Relaxed structures: PtAl5

In PtAl5, one Pt atom in 4 was replaced by Co, Ir or Au. All runs used one cell of 24 atoms, in which the atoms and the lattice relaxed.

PtAl5 (I4/mcm), relaxed in PBEsol (GPAW):
{"group": "I4/mcm", "cell": {"a": 6.353, "c": 9.981}, "sites": [["Al", "4c", 0, 0, 0], ["Al", "16l", 0.1491, 0.3509, 0.3591], ["Pt", "4a", 0, 0, 0.25]]}

PtAl5 (I4/mcm), relaxed in MS1 (VASP):
{"group": "I4/mcm", "cell": {"a": 6.354, "c": 9.98}, "sites": [["Al", "4c", 0, 0, 0], ["Al", "16l", 0.1491, 0.3509, 0.3594], ["Pt", "4a", 0, 0, 0.25]]}

Co substituting for Pt in PtAl5 (I4/mcm), 1 in 4, relaxed in r2SCAN (VASP):
{"group": "P422", "cell": {"a": 6.333, "c": 9.807}, "sites": [["Al", "2g", 0, 0, 0.243], ["Al", "2h", 0.5, 0.5, 0.2481], ["Al", "8p", 0.1451, 0.3396, 0.1046], ["Al", "8p", 0.1485, 0.35, 0.3904], ["Co", "1a", 0, 0, 0], ["Pt", "1b", 0, 0, 0.5], ["Pt", "1c", 0.5, 0.5, 0], ["Pt", "1d", 0.5, 0.5, 0.5]]}

Co substituting for Pt in PtAl5 (I4/mcm), 1 in 4, relaxed in PBEsol (GPAW):
{"group": "P422", "cell": {"a": 6.322, "c": 9.864}, "sites": [["Al", "2g", 0, 0, 0.2433], ["Al", "2h", 0.5, 0.5, 0.248], ["Al", "8p", 0.1452, 0.3397, 0.1052], ["Al", "8p", 0.1488, 0.3497, 0.3898], ["Co", "1a", 0, 0, 0], ["Pt", "1b", 0, 0, 0.5], ["Pt", "1c", 0.5, 0.5, 0], ["Pt", "1d", 0.5, 0.5, 0.5]]}

Co substituting for Pt in PtAl5 (I4/mcm), 1 in 4, relaxed in MS1 (VASP):
{"group": "P422", "cell": {"a": 6.33, "c": 9.847}, "sites": [["Al", "2g", 0, 0, 0.243], ["Al", "2h", 0.5, 0.5, 0.2482], ["Al", "8p", 0.1462, 0.3398, 0.1054], ["Al", "8p", 0.1489, 0.3496, 0.3895], ["Co", "1a", 0, 0, 0], ["Pt", "1b", 0, 0, 0.5], ["Pt", "1c", 0.5, 0.5, 0], ["Pt", "1d", 0.5, 0.5, 0.5]]}

Ir substituting for Pt in PtAl5 (I4/mcm), 1 in 4, relaxed in r2SCAN (VASP):
{"group": "P422", "cell": {"a": 6.377, "c": 9.86}, "sites": [["Al", "2g", 0, 0, 0.2485], ["Al", "2h", 0.5, 0.5, 0.2486], ["Al", "8p", 0.1474, 0.347, 0.1063], ["Al", "8p", 0.1496, 0.3509, 0.3912], ["Ir", "1a", 0, 0, 0], ["Pt", "1b", 0, 0, 0.5], ["Pt", "1c", 0.5, 0.5, 0], ["Pt", "1d", 0.5, 0.5, 0.5]]}

Ir substituting for Pt in PtAl5 (I4/mcm), 1 in 4, relaxed in PBEsol (GPAW):
{"group": "P422", "cell": {"a": 6.362, "c": 9.913}, "sites": [["Al", "2g", 0, 0, 0.2485], ["Al", "2h", 0.5, 0.5, 0.2486], ["Al", "8p", 0.1476, 0.3467, 0.107], ["Al", "8p", 0.1498, 0.3506, 0.3906], ["Ir", "1a", 0, 0, 0], ["Pt", "1b", 0, 0, 0.5], ["Pt", "1c", 0.5, 0.5, 0], ["Pt", "1d", 0.5, 0.5, 0.5]]}

Ir substituting for Pt in PtAl5 (I4/mcm), 1 in 4, relaxed in MS1 (VASP):
{"group": "P422", "cell": {"a": 6.368, "c": 9.901}, "sites": [["Al", "2g", 0, 0, 0.2485], ["Al", "2h", 0.5, 0.5, 0.2486], ["Al", "8p", 0.148, 0.3466, 0.1073], ["Al", "8p", 0.1501, 0.3505, 0.3904], ["Ir", "1a", 0, 0, 0], ["Pt", "1b", 0, 0, 0.5], ["Pt", "1c", 0.5, 0.5, 0], ["Pt", "1d", 0.5, 0.5, 0.5]]}

Au substituting for Pt in PtAl5 (I4/mcm), 1 in 4, relaxed in r2SCAN (VASP):
{"group": "P422", "cell": {"a": 6.361, "c": 10.035}, "sites": [["Al", "2g", 0, 0, 0.2524], ["Al", "2h", 0.5, 0.5, 0.252], ["Al", "8p", 0.1486, 0.3519, 0.3924], ["Al", "8p", 0.1514, 0.3575, 0.1118], ["Au", "1a", 0, 0, 0], ["Pt", "1b", 0, 0, 0.5], ["Pt", "1c", 0.5, 0.5, 0], ["Pt", "1d", 0.5, 0.5, 0.5]]}

Au substituting for Pt in PtAl5 (I4/mcm), 1 in 4, relaxed in PBEsol (GPAW):
{"group": "P422", "cell": {"a": 6.358, "c": 10.07}, "sites": [["Al", "2g", 0, 0, 0.2525], ["Al", "2h", 0.5, 0.5, 0.252], ["Al", "8p", 0.1489, 0.3516, 0.3919], ["Al", "8p", 0.1516, 0.3571, 0.1123], ["Au", "1a", 0, 0, 0], ["Pt", "1b", 0, 0, 0.5], ["Pt", "1c", 0.5, 0.5, 0], ["Pt", "1d", 0.5, 0.5, 0.5]]}

Au substituting for Pt in PtAl5 (I4/mcm), 1 in 4, relaxed in MS1 (VASP):
{"group": "P422", "cell": {"a": 6.358, "c": 10.068}, "sites": [["Al", "2g", 0, 0, 0.2524], ["Al", "2h", 0.5, 0.5, 0.252], ["Al", "8p", 0.1489, 0.3515, 0.3916], ["Al", "8p", 0.1516, 0.357, 0.1125], ["Au", "1a", 0, 0, 0], ["Pt", "1b", 0, 0, 0.5], ["Pt", "1c", 0.5, 0.5, 0], ["Pt", "1d", 0.5, 0.5, 0.5]]}
